Relaxed structures: Hf5C2N3

Biaxial strain was applied to Hf5C2N3 in the (0001) plane. Positive strain is tensile. Indices refer to the conventional cell of the ordered crystal (R-3m). On the cubic axes of the simpler crystal in which C and N aren't told apart, (0001) is of the type {111}. The atoms and the rest of the lattice relaxed, so that the only stress is the imposed one.

Hf5C2N3 (R-3m), -1.5% biaxial strain in the (0001) plane, relaxed in PBE (VASP):
{"group": "R-3m", "cell": {"a": 3.194, "c": 40.024}, "sites": [["C", "6c", 0, 0, 0.4002], ["Hf", "3b", 0, 0, 0.5], ["Hf", "6c", 0, 0, 0.0997], ["Hf", "6c", 0, 0, 0.2992], ["N", "3a", 0, 0, 0], ["N", "6c", 0, 0, 0.1988]]}

Hf5C2N3 (R-3m), -3% biaxial strain in the (0001) plane, relaxed in PBE (VASP):
{"group": "R-3m", "cell": {"a": 3.145, "c": 40.434}, "sites": [["C", "6c", 0, 0, 0.4001], ["Hf", "3b", 0, 0, 0.5], ["Hf", "6c", 0, 0, 0.0997], ["Hf", "6c", 0, 0, 0.2992], ["N", "3a", 0, 0, 0], ["N", "6c", 0, 0, 0.1989]]}

Hf5C2N3 (R-3m), -4.5% biaxial strain in the (0001) plane, relaxed in PBE (VASP):
{"group": "R-3m", "cell": {"a": 3.097, "c": 40.875}, "sites": [["C", "6c", 0, 0, 0.4001], ["Hf", "3b", 0, 0, 0.5], ["Hf", "6c", 0, 0, 0.0996], ["Hf", "6c", 0, 0, 0.2992], ["N", "3a", 0, 0, 0], ["N", "6c", 0, 0, 0.1991]]}

Hf5C2N3 (R-3m), -4.5% biaxial strain in the (0001) plane, other dimensions held, relaxed in PBE (VASP):
{"group": "R-3m", "cell": {"a": 3.097, "c": 39.652}, "sites": [["C", "6c", 0, 0, 0.4001], ["Hf", "3b", 0, 0, 0.5], ["Hf", "6c", 0, 0, 0.0998], ["Hf", "6c", 0, 0, 0.2993], ["N", "3a", 0, 0, 0], ["N", "6c", 0, 0, 0.1991]]}
